HfAsSb (P4/nmm)

This crystal was built from HfAsP (P4/nmm) by replacing P by Sb.

Method
Structure relaxed by r2SCAN in our DFT code. Relaxed separately: the hybrid HSE06 (our DFT code), PBEsol (our DFT code) and the machine-learned potential PET-MAD-S 1.6.

Computing times, on virtual CPUs of a shared AMD EPYC server
Method | k-points | One run
r2SCAN (our DFT code) | 11×11×5 | 60 s on 1 CPU
PBEsol (our DFT code) | 11×11×5 | 30 s on 1 CPU
TPSS (VASP) | 11×11×5 | not given
TM (VASP) | 11×11×5 | not given
HSE06 (our DFT code) | 9×9×4 | 47 s on 6 CPUs
PET-MAD-S 1.6 | n/a | under 1 s on 1 CPU
One run is the wall time to compute the 6-atom cell from scratch, at fixed geometry with those k-points, plus any analysis of its bands, orbitals and charges, which differs between methods.

HSE06 tends to make a metal's bands too wide and its moments too large, so a GGA is often nearer to measurement. The density of states is a broadened average over interpolated bands, and can be 20% or more from the value at the Fermi level itself.

Properties
Property | Method and value
Formation energy (eV/atom) | r2SCAN gives −0.487, HSE06 gives −0.526, PBEsol gives −0.450, PET-MAD-S 1.6 gives −0.509
Volume per atom (Å³) | r2SCAN gives 22.06, HSE06 gives 21.94, PBEsol gives 21.45, PET-MAD-S 1.6 gives 22.00
Bulk modulus (GPa) | HSE06 gives 102, PBEsol gives 104, PET-MAD-S 1.6 gives 105
Density of states at E_F (states/eV per atom) | r2SCAN gives 0.30, HSE06 gives 0.20, PBEsol gives 0.33
Shear modulus (GPa) | PBEsol gives 37, PET-MAD-S 1.6 gives 37
Debye temperature from elasticity (K) | PBEsol gives 236, PET-MAD-S 1.6 gives 236
Highest phonon at Γ (cm⁻¹) | r2SCAN gives 206, PBEsol gives 220, PET-MAD-S 1.6 gives 212

It has no band gap in r2SCAN, and the states at the Fermi level are mainly As p, Hf d and Sb p. It has none in HSE06 either.

Stability
At 0 K, r2SCAN finds no imaginary vibration at the zone centre.

Structure
The crystal is tetragonal (P4/nmm). Its primitive cell in POSCAR format:
HfAsSb
1.0
3.9899 0 0
0 3.9899 0
0 0 8.3143
Sb As Hf
2 2 2
Direct
0 0 0
0.5 0.5 0
0.5 0 0.6196
0 0.5 0.3804
0.5 0 0.2909
0 0.5 0.7091